Relaxed structures: Nb2Te3

One point defect at a time was put into Nb2Te3: Nb vacancy (8-fold site); Te vacancy (3-fold site); Te vacancy (5-fold site). The perfect cell has 30 atoms. Its lattice was held, and the atoms relaxed.

A neutral Nb vacancy (8-fold site) in Nb2Te3 (P21/m), 30-atom cell, relaxed in r2SCAN:
29
Lattice="-7.1766 3.6839 0.0669 7.1766 7.3678 -0.0669 2.6148 -3.6839 -9.5832" pbc="T T T"
Te 7.833 2.788 -9.618
Te 0.568 -0.888 -9.413
Te 0.604 2.704 -9.434
Nb 3.049 -0.902 -8.281
Nb 3.048 2.514 -8.281
Nb 3.035 6.709 -8.267
Te 5.618 2.791 -6.853
Te 5.578 6.447 -6.816
Te -1.721 2.758 -6.447
Te 2.012 4.622 -6.374
Te 1.94 0.889 -6.301
Te 1.922 8.308 -6.298
Nb 3.707 2.744 -4.88
Nb 6.187 4.623 -4.841
Nb 3.697 6.437 -4.827
Nb -0.961 0.718 -4.694
Nb -0.95 4.805 -4.747
Te 0.68 2.769 -3.304
Te 0.636 -0.955 -3.15
Te 0.752 6.461 -3.243
Te -2.9 4.508 -2.953
Te -2.939 1.03 -2.92
Te 4.221 4.567 -2.898
Nb -0.495 1.1 -1.28
Nb -0.464 4.533 -1.286
Nb -0.505 8.171 -1.287
Te 2.015 4.54 -0.164
Te -5.191 4.674 -0.112
Te 1.842 8.288 -0.027

A neutral Nb vacancy (8-fold site) in Nb2Te3 (P21/m), 30-atom cell, relaxed in PBEsol (doubtful: it relaxed to a cell whose proportions differ from the given one's by over 8%):
29
Lattice="-7.0036 3.5781 -0.0187 7.0036 7.1562 0.0187 2.4394 -3.5781 -9.385" pbc="T T T"
Te 7.488 2.706 -9.355
Te 0.401 -0.842 -9.201
Te 0.395 2.612 -9.165
Nb 2.86 -0.878 -8.113
Nb 2.863 2.598 -8.088
Nb 2.86 6.351 -8.101
Te 5.374 2.724 -6.702
Te 5.325 6.258 -6.654
Te -1.865 2.682 -6.368
Te 1.752 4.491 -6.191
Te 1.749 8.054 -6.152
Te 1.758 0.858 -6.134
Nb -0.898 0.721 -4.666
Nb 3.479 2.694 -4.729
Nb 6.061 4.496 -4.693
Nb -0.927 4.65 -4.715
Nb 3.478 6.209 -4.654
Te 0.734 2.704 -3.275
Te 0.802 6.272 -3.192
Te 0.655 -0.932 -3.071
Te -2.891 1.039 -2.893
Te -2.872 4.359 -2.905
Te 4.131 4.416 -2.726
Nb -0.493 1.103 -1.31
Nb -0.468 4.452 -1.328
Nb -0.479 7.863 -1.235
Te -5.045 4.506 -0.19
Te 1.987 4.451 -0.141
Te 1.942 8.043 -0.118

A neutral Te vacancy (3-fold site) in Nb2Te3 (P21/m), 30-atom cell, relaxed in r2SCAN:
29
Lattice="-7.1766 3.6839 0.0669 7.1766 7.3678 -0.0669 2.6148 -3.6839 -9.5832" pbc="T T T"
Te 7.79 2.682 -9.514
Te 0.605 -0.846 -9.434
Nb 2.998 2.69 -8.48
Nb 3.07 -0.952 -8.336
Nb 3.073 6.547 -8.335
Te -1.526 2.748 -6.76
Te 5.54 2.759 -6.828
Te 5.575 6.477 -6.771
Te 1.986 0.935 -6.354
Te 1.976 4.585 -6.358
Te 1.972 8.298 -6.295
Nb -3.439 2.785 -4.752
Nb 3.683 2.761 -4.836
Nb -1.054 4.61 -4.778
Nb 6.099 4.589 -4.833
Nb 3.668 6.411 -4.793
Nb -1.086 0.947 -4.718
Te 0.632 6.44 -3.272
Te 0.65 -0.926 -3.212
Te 0.675 2.776 -3.218
Te -3.002 0.921 -2.76
Te 4.227 4.538 -2.816
Te -2.924 4.658 -2.761
Nb -0.438 4.603 -1.257
Nb -0.448 8.288 -1.293
Nb -0.48 0.93 -1.213
Te -5.164 4.624 -0.096
Te 2.017 4.574 -0.146
Te 1.967 8.299 -0.102

A neutral Te vacancy (3-fold site) in Nb2Te3 (P21/m), 30-atom cell, relaxed in PBEsol (doubtful: it relaxed to a cell whose proportions differ from the given one's by over 8%):
29
Lattice="-7.0036 3.5781 -0.0187 7.0036 7.1562 0.0187 2.4394 -3.5781 -9.385" pbc="T T T"
Te 0.433 -0.831 -9.243
Te 7.435 2.61 -9.231
Nb 2.773 2.655 -8.29
Nb 2.87 -0.894 -8.125
Nb 2.87 6.293 -8.133
Te -1.591 2.669 -6.699
Te 5.263 2.682 -6.67
Te 5.335 6.278 -6.636
Te 1.724 0.913 -6.172
Te 1.718 4.452 -6.187
Te 1.74 8.052 -6.142
Nb -1.015 0.9 -4.682
Nb -3.497 2.723 -4.698
Nb 3.437 2.687 -4.667
Nb -1.017 4.481 -4.724
Nb 5.981 4.458 -4.703
Nb 3.455 6.217 -4.653
Te 0.728 -0.903 -3.187
Te 0.719 2.704 -3.17
Te 0.698 6.255 -3.224
Te -2.921 0.897 -2.732
Te 4.137 4.412 -2.682
Te -2.862 4.528 -2.707
Nb -0.411 8.052 -1.271
Nb -0.456 0.887 -1.246
Nb -0.419 4.487 -1.244
Te -5.009 4.485 -0.163
Te 2.015 4.458 -0.131
Te 2.002 8.053 -0.113

A neutral Te vacancy (5-fold site) in Nb2Te3 (P21/m), 30-atom cell, relaxed in r2SCAN:
29
Lattice="-7.1766 3.6839 0.0669 7.1766 7.3678 -0.0669 2.6148 -3.6839 -9.5832" pbc="T T T"
Te 0.673 -0.946 -9.518
Te 7.752 2.653 -9.436
Te 0.549 2.894 -9.339
Nb 3.049 -0.624 -8.263
Nb 3.055 2.668 -8.277
Nb 3.086 6.248 -8.342
Te 5.677 2.772 -6.884
Te 5.628 6.382 -6.902
Te -1.606 2.79 -6.682
Te 1.988 4.567 -6.293
Te 2.001 8.323 -6.316
Te 1.913 0.97 -6.211
Nb 3.824 2.723 -4.903
Nb 6.225 4.586 -4.898
Nb 3.738 6.49 -4.907
Nb -1.148 0.794 -4.826
Nb -1.125 4.726 -4.77
Nb -3.46 2.78 -4.688
Te 0.672 -0.839 -3.264
Te 0.661 6.343 -3.229
Te 4.253 4.609 -2.961
Te -2.974 0.882 -2.775
Te -3.005 4.671 -2.731
Nb -0.476 8.32 -1.302
Nb -0.56 0.632 -1.21
Nb -0.575 4.842 -1.1
Te 1.974 4.646 -0.247
Te 1.987 8.205 -0.205
Te -5.34 4.647 0.021

A neutral Te vacancy (5-fold site) in Nb2Te3 (P21/m), 30-atom cell, relaxed in PBEsol (doubtful: it relaxed to a cell whose proportions differ from the given one's by over 8%):
29
Lattice="-7.0036 3.5781 -0.0187 7.0036 7.1562 0.0187 2.4394 -3.5781 -9.385" pbc="T T T"
Te 0.447 -0.895 -9.312
Te 7.428 2.618 -9.207
Te 0.417 2.75 -9.207
Nb 2.858 -0.861 -8.141
Nb 2.881 2.68 -8.094
Nb 2.87 6.226 -8.088
Te -1.663 2.687 -6.665
Te 5.418 2.695 -6.702
Te 5.382 6.255 -6.686
Te 1.721 0.92 -6.098
Te 1.722 4.434 -6.111
Te 1.741 8.066 -6.136
Nb 3.564 2.663 -4.767
Nb -1.043 0.856 -4.734
Nb -3.496 2.687 -4.666
Nb -1.048 4.513 -4.727
Nb 6.036 4.476 -4.708
Nb 3.498 6.269 -4.715
Te 0.721 -0.798 -3.201
Te 0.724 6.167 -3.213
Te 4.086 4.449 -2.768
Te -2.903 0.866 -2.731
Te -2.931 4.519 -2.726
Nb -0.44 8.048 -1.317
Nb -0.501 0.753 -1.193
Nb -0.511 4.622 -1.192
Te 1.959 4.485 -0.167
Te -5.052 4.465 -0.137
Te 1.977 8.046 -0.143
